Relaxed structures: NbAlC

In NbAlC, every Al atom was replaced by Si or W. Each began in the structure of NbAlC, and the atoms and the lattice relaxed within its symmetry.

NbAlC (P4/nmm), relaxed in revPBE (Quantum ESPRESSO):
{"group": "P4/nmm", "origin": 2, "cell": {"a": 3.166, "c": 8.046}, "sites": [["Al", "2c", 0.25, 0.25, 0.3977], ["C", "2c", 0.25, 0.25, 0.1427], ["Nb", "2c", 0.25, 0.25, 0.8723]]}

NbAlC (P4/nmm), relaxed in r2SCAN+SOC (our DFT code):
{"group": "P4/nmm", "origin": 2, "cell": {"a": 3.172, "c": 7.785}, "sites": [["Al", "2c", 0.25, 0.25, 0.4031], ["C", "2c", 0.25, 0.25, 0.1465], ["Nb", "2c", 0.25, 0.25, 0.8687]]}

NbSiC (P4/nmm), relaxed in PBEsol (our DFT code):
{"group": "P4/nmm", "origin": 2, "cell": {"a": 3.231, "c": 6.743}, "sites": [["C", "2c", 0.25, 0.25, 0.1508], ["Nb", "2c", 0.25, 0.25, 0.8355], ["Si", "2c", 0.25, 0.25, 0.4289]]}

NbSiC (P4/nmm), relaxed in revPBE (Quantum ESPRESSO):
{"group": "P4/nmm", "origin": 2, "cell": {"a": 3.267, "c": 6.811}, "sites": [["C", "2c", 0.25, 0.25, 0.154], ["Nb", "2c", 0.25, 0.25, 0.8397], ["Si", "2c", 0.25, 0.25, 0.4308]]}

NbSiC (P4/nmm), relaxed in r2SCAN+SOC (our DFT code):
{"group": "P4/nmm", "origin": 2, "cell": {"a": 3.259, "c": 6.722}, "sites": [["C", "2c", 0.25, 0.25, 0.1518], ["Nb", "2c", 0.25, 0.25, 0.8322], ["Si", "2c", 0.25, 0.25, 0.4296]]}

NbWC (P4/nmm), relaxed in revPBE (Quantum ESPRESSO):
{"group": "P4/nmm", "origin": 2, "cell": {"a": 3.22, "c": 7.702}, "sites": [["C", "2c", 0.25, 0.25, 0.1402], ["Nb", "2c", 0.25, 0.25, 0.86], ["W", "2c", 0.25, 0.25, 0.4115]]}

NbWC (P4/nmm), relaxed in r2SCAN+SOC (our DFT code):
{"group": "P4/nmm", "origin": 2, "cell": {"a": 3.21, "c": 7.626}, "sites": [["C", "2c", 0.25, 0.25, 0.1405], ["Nb", "2c", 0.25, 0.25, 0.8584], ["W", "2c", 0.25, 0.25, 0.4125]]}
